Relaxed structures: GdPt2In

Films of GdPt2In with (10-10) faces were cut to different thicknesses. Each has the bulk's composition, and bare surfaces. The in-plane lattice was held at the bulk's, and all atoms relaxed.

GdPt2In (P63/mmc), spin-polarized, relaxed in PBEsol:
{"group": "P6_3/mmc", "cell": {"a": 4.545, "c": 8.942}, "sites": [["Gd", "2c", "1/3", "2/3", 0.25], ["In", "2a", 0, 0, 0], ["Pt", "4f", "1/3", "2/3", 0.5898]]}

The (10-10) surface of GdPt2In (P63/mmc), 3.9 Å film, spin-polarized, relaxed in PBEsol:
8
Lattice="4.5451 0 0 0 8.9424 0 0 0 15.6243" pbc="T T F"
Gd 0 2.236 6.605
Pt 0 5.397 6.701
Pt 0 8.016 6.701
In 2.273 0 7.812
In 2.273 4.471 7.812
Pt 0 0.926 8.923
Pt 0 3.545 8.923
Gd 0 6.707 9.019

The (10-10) surface of GdPt2In (P63/mmc), 7.9 Å film, spin-polarized, relaxed in PBEsol:
16
Lattice="4.5451 0 0 0 8.9424 0 0 0 19.5608" pbc="T T F"
Pt 0 5.392 6.691
Pt 0 8.022 6.691
Gd 0 2.236 6.784
In 2.273 4.514 7.688
In 2.273 8.899 7.688
Pt 0 0.771 9.153
Pt 0 3.701 9.153
Gd 0 6.707 9.194
Gd 2.273 2.236 10.367
Pt 2.273 5.242 10.408
Pt 2.273 8.172 10.408
In 0 0.043 11.873
In 0 4.428 11.873
Gd 2.273 6.707 12.777
Pt 2.273 0.921 12.869
Pt 2.273 3.55 12.869

The (10-10) surface of GdPt2In (P63/mmc), 11.8 Å film, spin-polarized, relaxed in PBEsol:
24
Lattice="4.5451 0 0 0 8.9424 0 0 0 23.4972" pbc="T T F"
Gd 0 2.236 6.748
Pt 0 5.388 6.702
Pt 0 8.026 6.702
In 2.273 4.517 7.723
In 2.273 8.896 7.723
Pt 0 0.811 9.128
Pt 0 3.66 9.128
Gd 0 6.707 9.177
Gd 2.273 2.236 10.416
Pt 2.273 5.25 10.427
Pt 2.273 8.163 10.427
In 0 0 11.749
In 0 4.471 11.749
Pt 2.273 0.779 13.071
Pt 2.273 3.692 13.071
Gd 2.273 6.707 13.081
Gd 0 2.236 14.32
Pt 0 5.282 14.369
Pt 0 8.132 14.369
In 2.273 0.046 15.775
In 2.273 4.425 15.775
Gd 0 6.707 16.749
Pt 0 0.917 16.795
Pt 0 3.555 16.795
